Relaxed structures: CrRhAs

Films of CrRhAs with (10-10) faces were cut to different thicknesses. Each has the bulk's composition, and bare surfaces. The in-plane lattice was held at the bulk's, and all atoms relaxed.

CrRhAs (P-62m), spin-polarized, not the ground state, relaxed in r2SCAN:
{"group": "P-62m", "cell": {"a": 6.48, "c": 3.72}, "sites": [["As", "1a", 0, 0, 0], ["As", "2d", "1/3", "2/3", 0.5], ["Cr", "3f", 0, 0.408, 0], ["Rh", "3g", 0, 0.7482, 0.5]]}

CrRhAs (P-62m), spin-polarized, not the ground state, relaxed in PBEsol:
{"group": "P-62m", "cell": {"a": 6.381, "c": 3.682}, "sites": [["As", "1a", 0, 0, 0], ["As", "2d", "1/3", "2/3", 0.5], ["Cr", "3f", 0, 0.4083, 0], ["Rh", "3g", 0, 0.7447, 0.5]]}

The (10-10) surface of CrRhAs (P-62m), 5.5 Å film, spin-polarized, not the ground state, relaxed in r2SCAN:
9
Lattice="6.4808 0 0 0 3.7188 0 0 0 17.5163" pbc="T T F"
Cr 1.709 0 6.702
As 0.024 1.859 6.836
Rh 4.142 1.859 7.401
As 3.322 0 8.758
Cr 5.935 0 8.758
Rh 1.675 1.859 8.758
Rh 4.142 1.859 10.116
As 0.024 1.859 10.68
Cr 1.709 0 10.814

The (10-10) surface of CrRhAs (P-62m), 5.5 Å film, spin-polarized, not the ground state, relaxed in PBEsol:
9
Lattice="6.3806 0 0 0 3.6825 0 0 0 17.5163" pbc="T T F"
Cr 1.696 0 6.769
As 0.018 1.841 6.823
Rh 4.059 1.841 7.373
As 3.314 0 8.758
Cr 5.86 0 8.758
Rh 1.614 1.841 8.758
Rh 4.059 1.841 10.144
Cr 1.696 0 10.747
As 0.018 1.841 10.693

The (10-10) surface of CrRhAs (P-62m), 11.1 Å film, spin-polarized, not the ground state, relaxed in r2SCAN:
18
Lattice="6.4808 0 0 0 3.7188 0 0 0 23.046" pbc="T T F"
Cr 1.701 0 6.635
As 6.477 1.859 6.789
Rh 4.103 1.859 7.37
Cr 5.919 0 8.627
As 3.277 0 8.696
Rh 1.63 1.859 8.762
Rh 4.083 1.859 10.144
As 0.02 1.859 10.589
Cr 1.953 0 11.01
Cr 5.193 0 12.036
As 3.26 1.859 12.457
Rh 0.843 1.859 12.902
As 0.037 0 14.35
Rh 4.871 1.859 14.284
Cr 2.678 0 14.419
Rh 0.862 1.859 15.676
As 3.237 1.859 16.257
Cr 4.941 0 16.411

The (10-10) surface of CrRhAs (P-62m), 11.1 Å film, spin-polarized, not the ground state, relaxed in PBEsol:
18
Lattice="6.3806 0 0 0 3.6825 0 0 0 23.046" pbc="T T F"
Cr 1.691 0 6.739
As 6.373 1.841 6.804
Rh 4.018 1.841 7.388
Cr 5.84 0 8.632
As 3.265 0 8.744
Rh 1.58 1.841 8.78
Rh 4.016 1.841 10.202
As 0.008 1.841 10.592
Cr 1.921 0 11.003
Cr 5.111 0 12.043
As 3.199 1.841 12.454
Rh 0.826 1.841 12.844
As 0.075 0 14.302
Rh 4.77 1.841 14.266
Cr 2.649 0 14.414
Rh 0.828 1.841 15.658
As 3.182 1.841 16.242
Cr 4.882 0 16.307

The (10-10) surface of CrRhAs (P-62m), 16.6 Å film, spin-polarized, not the ground state, relaxed in r2SCAN:
27
Lattice="6.4808 0 0 0 3.7188 0 0 0 28.5756" pbc="T T F"
Cr 1.695 0 6.595
As 6.472 1.859 6.748
Rh 4.097 1.859 7.331
Cr 5.911 0 8.584
As 3.274 0 8.657
Rh 1.626 1.859 8.722
Rh 4.072 1.859 10.112
As 0.013 1.859 10.552
Cr 1.929 0 10.957
Cr 5.186 0 11.985
As 3.251 1.859 12.423
Rh 0.831 1.859 12.877
As 0.012 0 14.288
Cr 2.66 0 14.288
Rh 4.86 1.859 14.288
Rh 0.831 1.859 15.699
As 3.251 1.859 16.152
Cr 5.186 0 16.591
Cr 1.929 0 17.619
As 0.013 1.859 18.024
Rh 4.072 1.859 18.464
As 3.274 0 19.919
Rh 1.626 1.859 19.853
Cr 5.911 0 19.991
Rh 4.097 1.859 21.245
As 6.472 1.859 21.828
Cr 1.695 0 21.98

The (10-10) surface of CrRhAs (P-62m), 16.6 Å film, spin-polarized, not the ground state, relaxed in PBEsol:
27
Lattice="6.3806 0 0 0 3.6825 0 0 0 28.5756" pbc="T T F"
Cr 1.693 0 6.735
As 6.374 1.841 6.802
Rh 4.019 1.841 7.387
Cr 5.837 0 8.627
As 3.265 0 8.74
Rh 1.581 1.841 8.779
Rh 4.012 1.841 10.211
As 0.011 1.841 10.6
Cr 1.907 0 10.987
Cr 5.097 0 12.018
As 3.187 1.841 12.455
Rh 0.816 1.841 12.883
Cr 2.602 0 14.288
As 6.376 0 14.288
Rh 4.755 1.841 14.288
Rh 0.816 1.841 15.692
As 3.187 1.841 16.121
Cr 5.097 0 16.558
Cr 1.907 0 17.589
As 0.011 1.841 17.975
Rh 4.012 1.841 18.364
As 3.265 0 19.836
Rh 1.581 1.841 19.796
Cr 5.837 0 19.949
Rh 4.019 1.841 21.189
Cr 1.693 0 21.84
As 6.374 1.841 21.773

The (10-10) surface of CrRhAs (P-62m), 22.1 Å film, spin-polarized, not the ground state, relaxed in r2SCAN:
36
Lattice="6.4808 0 0 0 3.7188 0 0 0 34.1053" pbc="T T F"
Cr 1.694 0 6.553
As 6.471 1.859 6.709
Rh 4.095 1.859 7.29
Cr 5.909 0 8.546
As 3.272 0 8.616
Rh 1.625 1.859 8.683
Rh 4.07 1.859 10.071
As 0.01 1.859 10.512
Cr 1.927 0 10.916
Cr 5.182 0 11.944
As 3.248 1.859 12.382
Rh 0.827 1.859 12.838
As 0.008 0 14.249
Cr 2.653 0 14.243
Rh 4.856 1.859 14.249
Rh 0.825 1.859 15.662
As 3.248 1.859 16.117
Cr 5.168 0 16.537
Cr 1.928 0 17.568
As 0.008 1.859 17.988
Rh 4.065 1.859 18.443
As 3.248 0 19.856
Cr 5.894 0 19.862
Rh 1.615 1.859 19.857
Rh 4.067 1.859 21.267
As 0.008 1.859 21.723
Cr 1.942 0 22.162
Cr 5.167 0 23.189
As 3.251 1.859 23.594
Rh 0.829 1.859 24.034
Rh 4.865 1.859 25.422
As 0.032 0 25.489
Cr 2.668 0 25.559
Rh 0.854 1.859 26.815
As 3.23 1.859 27.396
Cr 4.935 0 27.553

The (10-10) surface of CrRhAs (P-62m), 22.1 Å film, spin-polarized, not the ground state, relaxed in PBEsol:
36
Lattice="6.3806 0 0 0 3.6825 0 0 0 34.1053" pbc="T T F"
Cr 1.691 0 6.737
As 6.373 1.841 6.804
Rh 4.018 1.841 7.389
Cr 5.836 0 8.629
As 3.263 0 8.741
Rh 1.579 1.841 8.781
Rh 4.013 1.841 10.21
As 0.012 1.841 10.604
Cr 1.908 0 10.99
Cr 5.098 0 12.018
As 3.19 1.841 12.454
Rh 0.82 1.841 12.886
Cr 2.604 0 14.287
As 6.377 0 14.284
Rh 4.753 1.841 14.29
Rh 0.813 1.841 15.696
As 3.19 1.841 16.133
Cr 5.077 0 16.545
Cr 1.887 0 17.561
As 6.38 1.841 17.972
Rh 4.003 1.841 18.409
As 3.186 0 19.822
Cr 5.794 0 19.818
Rh 1.562 1.841 19.816
Rh 4.011 1.841 21.22
As 0 1.841 21.651
Cr 1.908 0 22.087
Cr 5.098 0 23.116
As 3.202 1.841 23.501
Rh 0.823 1.841 23.895
Rh 4.769 1.841 25.324
As 0.073 0 25.364
Cr 2.646 0 25.477
Rh 0.828 1.841 26.717
As 3.182 1.841 27.302
Cr 4.882 0 27.368
